Computed properties of Co4CuNiAl2 (Cmmm)

This crystal was derived from Co4PtNiAl2 (Cmmm; itself made from Co2NiAl by substitution) by replacing Pt by Cu.

We optimised the atoms and lattice with plane-wave PBEsol in VASP, keeping the symmetry. For comparison we relaxed it with the machine-learned potential MACE-MPA-0.

Computing times, on virtual CPUs of a shared Intel Xeon server
Method | k-points | One run
PBEsol (VASP) | 9×9×7 | not given
MACE-MPA-0 | n/a | under 1 s on 1 CPU
PBEsol+DMFT (w2dynamics) | 10×10×8 | 10 min on 8 CPUs
One run is the wall time to compute the 8-atom cell from scratch, at fixed geometry with those k-points, plus any analysis of its bands, orbitals and charges, which differs between methods. DMFT's k-points and times are for primitive cells, which can have fewer atoms, and one run covers its bands and all the iterations of its loop.

The density of states is a broadened average over interpolated bands, and can be 20% or more from the value at the Fermi level itself. Bulk Co4CuNiAl2 was computed with parallel spins. At its relaxed geometry under PBEsol, the lower of two antiparallel starts ends about 20 meV per magnetic atom higher, and no other order was tried.

The crystal is orthorhombic, Cmmm (No. 65), with a = 5.028 Å, b = 7.034 Å, c = 5.014 Å. Its sites are Al 2a (0, 0, 0), 2c (0, 1/2, 1/2); Co 8m (1/4, 1/4, 0.246); Ni 2b (0, 1/2, 0); Cu 2d (0, 0, 1/2).

Property | PBEsol | MACE-MPA-0
Formation energy (eV/atom) | −0.189 | −0.200
Spin moment per atom (μB) | 0.59 | n/a
Volume per atom (Å³) | 11.08 | 11.51
Bulk modulus (GPa) | n/a | 164
Density of states at E_F (states/eV per atom) | 1.33 | n/a

It has no band gap in PBEsol, and the states at the Fermi level are mainly Co d. r2SCAN-L in the program VASP has no result, as it failed a test of convergence. Dynamical mean-field theory (PBEsol+DMFT in w2dynamics; U = 7.3 eV and J = 0.88 eV on Co d; U = 8.5 eV and J = 0.93 eV on Ni d) describes the paramagnet at 600 K. Such results depend on U and J. The paramagnet is a Fermi liquid. It has a mass enhancement of 2.0 and no large unscreened d moment.

At 0 K, MACE-MPA-0 finds no imaginary vibration in a supercell of 64 atoms.